Relaxed structures: PtNi3

In PtNi3, every Ni atom was replaced by Mn, Fe or Cu. Each began in the structure of PtNi3, and the atoms and the lattice relaxed within its symmetry.

PtMn3 (Pm-3m), spin-polarized, not the ground state, relaxed in PBE (VASP):
{"group": "Pm-3m", "cell": {"a": 3.642}, "sites": [["Mn", "3c", 0, 0.5, 0.5], ["Pt", "1a", 0, 0, 0]]}
